Relaxed structures: Ca2LaYGa4Si4

In Ca2LaYGa4Si4, a fraction x of the Si atoms was replaced by Ge. Every composition used one cell of 12 atoms with 4 of these sites, and the atoms and the lattice relaxed.

Ca2LaYGa4Si4 (C2/m), relaxed in HISS:
{"group": "C2/m", "cell": {"a": 19.244, "b": 4.074, "c": 7.059, "beta": 111.4}, "sites": [["Ca", "4i", 0.2492, 0.5, 0.7506], ["Ga", "4i", 0.1352, 0.5, 0.2999], ["Ga", "4i", 0.1374, 0, 0.8064], ["La", "2d", 0, 0.5, 0.5], ["Si", "4i", 0.1086, 0.5, 0.9447], ["Si", "4i", 0.115, 0, 0.4459], ["Y", "2a", 0, 0, 0]]}

Ca2LaYGa4Si3Ge (Cm), relaxed in PBEsol:
{"group": "Cm", "cell": {"a": 18.782, "b": 4.094, "c": 7.086, "beta": 112.05}, "sites": [["Ca", "2a", 0.0022, 0.5, 0.5001], ["Ca", "2a", 0.4997, 0.5, 0.0021], ["Ga", "2a", 0.1133, 0, 0.4445], ["Ga", "2a", 0.1135, 0.5, 0.9489], ["Ga", "2a", 0.3891, 0, 0.0619], ["Ga", "2a", 0.3936, 0.5, 0.5547], ["Ge", "2a", 0.3603, 0, 0.6897], ["La", "2a", 0.2488, 0.5, 0.7504], ["Si", "2a", 0.1343, 0, 0.8037], ["Si", "2a", 0.1393, 0.5, 0.3034], ["Si", "2a", 0.3573, 0.5, 0.1943], ["Y", "2a", 0.2487, 0, 0.2462]]}

Ca2LaYGa4Si3Ge (Cm), relaxed in HSE06:
{"group": "Cm", "cell": {"a": 19.373, "b": 4.11, "c": 7.103, "beta": 111.34}, "sites": [["Ca", "2a", 0.0024, 0.5, 0.5001], ["Ca", "2a", 0.4992, 0.5, 0.0017], ["Ga", "2a", 0.1121, 0.5, 0.9477], ["Ga", "2a", 0.1125, 0, 0.4435], ["Ga", "2a", 0.3893, 0, 0.0621], ["Ga", "2a", 0.3928, 0.5, 0.5535], ["Ge", "2a", 0.3585, 0, 0.6876], ["La", "2a", 0.249, 0.5, 0.7507], ["Si", "2a", 0.1375, 0, 0.8077], ["Si", "2a", 0.1431, 0.5, 0.3072], ["Si", "2a", 0.3545, 0.5, 0.1913], ["Y", "2a", 0.2491, 0, 0.247]]}

Ca2LaYGa4Si2Ge2 (C2/m), relaxed in PBEsol:
{"group": "C2/m", "cell": {"a": 18.947, "b": 4.109, "c": 7.093, "beta": 111.78}, "sites": [["Ca", "4i", 0.2479, 0.5, 0.7524], ["Ga", "4i", 0.1382, 0, 0.8112], ["Ga", "4i", 0.1446, 0.5, 0.3055], ["Ge", "4i", 0.1094, 0, 0.438], ["La", "2d", 0, 0.5, 0.5], ["Si", "4i", 0.1063, 0.5, 0.9434], ["Y", "2a", 0, 0, 0]]}

Ca2LaYGa4Si2Ge2 (C2/m), relaxed in HISS:
{"group": "C2/m", "cell": {"a": 19.568, "b": 4.103, "c": 7.085, "beta": 111.03}, "sites": [["Ca", "4i", 0.2477, 0.5, 0.7511], ["Ga", "4i", 0.1379, 0, 0.8106], ["Ga", "4i", 0.1421, 0.5, 0.3026], ["Ge", "4i", 0.1086, 0, 0.4374], ["La", "2d", 0, 0.5, 0.5], ["Si", "4i", 0.1045, 0.5, 0.9411], ["Y", "2a", 0, 0, 0]]}

Ca2LaYGa4Si2Ge2 (C2/m), relaxed in HSE06:
{"group": "C2/m", "cell": {"a": 19.516, "b": 4.126, "c": 7.12, "beta": 111.2}, "sites": [["Ca", "4i", 0.2476, 0.5, 0.7512], ["Ga", "4i", 0.1385, 0, 0.8114], ["Ga", "4i", 0.1435, 0.5, 0.3038], ["Ge", "4i", 0.1077, 0, 0.4362], ["La", "2d", 0, 0.5, 0.5], ["Si", "4i", 0.1038, 0.5, 0.9407], ["Y", "2a", 0, 0, 0]]}

Ca2LaYGa4SiGe3 (Cm), relaxed in PBEsol:
{"group": "Cm", "cell": {"a": 19.083, "b": 4.122, "c": 7.111, "beta": 111.69}, "sites": [["Ca", "2a", 0.0026, 0.5, 0.4983], ["Ca", "2a", 0.4993, 0.5, 0.0035], ["Ga", "2a", 0.1052, 0.5, 0.9434], ["Ga", "2a", 0.112, 0, 0.4396], ["Ga", "2a", 0.392, 0, 0.0607], ["Ga", "2a", 0.3973, 0.5, 0.5621], ["Ge", "2a", 0.142, 0, 0.8139], ["Ge", "2a", 0.3518, 0.5, 0.1902], ["Ge", "2a", 0.3569, 0, 0.6844], ["La", "2a", 0.2496, 0.5, 0.747], ["Si", "2a", 0.1432, 0.5, 0.3059], ["Y", "2a", 0.2483, 0, 0.2511]]}

Ca2LaYGa4SiGe3 (Cm), relaxed in HSE06:
{"group": "Cm", "cell": {"a": 19.654, "b": 4.138, "c": 7.144, "beta": 111.14}, "sites": [["Ca", "2a", 0.0026, 0.5, 0.4993], ["Ca", "2a", 0.4988, 0.5, 0.002], ["Ga", "2a", 0.1065, 0.5, 0.9453], ["Ga", "2a", 0.1114, 0, 0.4392], ["Ga", "2a", 0.3916, 0, 0.0607], ["Ga", "2a", 0.3952, 0.5, 0.5594], ["Ge", "2a", 0.1438, 0, 0.8153], ["Ge", "2a", 0.35, 0.5, 0.1878], ["Ge", "2a", 0.3555, 0, 0.6837], ["La", "2a", 0.2497, 0.5, 0.7473], ["Si", "2a", 0.146, 0.5, 0.3089], ["Y", "2a", 0.2488, 0, 0.2512]]}

Ca2LaYGa4Ge4 (C2/m), relaxed in PBEsol:
{"group": "C2/m", "cell": {"a": 19.208, "b": 4.135, "c": 7.135, "beta": 111.63}, "sites": [["Ca", "4i", 0.249, 0.5, 0.7528], ["Ga", "4i", 0.1421, 0, 0.8098], ["Ga", "4i", 0.147, 0.5, 0.3128], ["Ge", "4i", 0.1023, 0.5, 0.9408], ["Ge", "4i", 0.1056, 0, 0.4331], ["La", "2d", 0, 0.5, 0.5], ["Y", "2a", 0, 0, 0]]}

Ca2LaYGa4Ge4 (C2/m), relaxed in HISS:
{"group": "C2/m", "cell": {"a": 19.851, "b": 4.127, "c": 7.128, "beta": 110.87}, "sites": [["Ca", "4i", 0.2488, 0.5, 0.7518], ["Ga", "4i", 0.141, 0, 0.8091], ["Ga", "4i", 0.1438, 0.5, 0.309], ["Ge", "4i", 0.1007, 0.5, 0.9386], ["Ge", "4i", 0.1047, 0, 0.4331], ["La", "2d", 0, 0.5, 0.5], ["Y", "2a", 0, 0, 0]]}

Ca2LaYGa4Ge4 (C2/m), relaxed in HSE06:
{"group": "C2/m", "cell": {"a": 19.779, "b": 4.152, "c": 7.17, "beta": 111.1}, "sites": [["Ca", "4i", 0.2488, 0.5, 0.7518], ["Ga", "4i", 0.1417, 0, 0.8098], ["Ga", "4i", 0.1451, 0.5, 0.3104], ["Ge", "4i", 0.1004, 0.5, 0.9384], ["Ge", "4i", 0.1041, 0, 0.4322], ["La", "2d", 0, 0.5, 0.5], ["Y", "2a", 0, 0, 0]]}
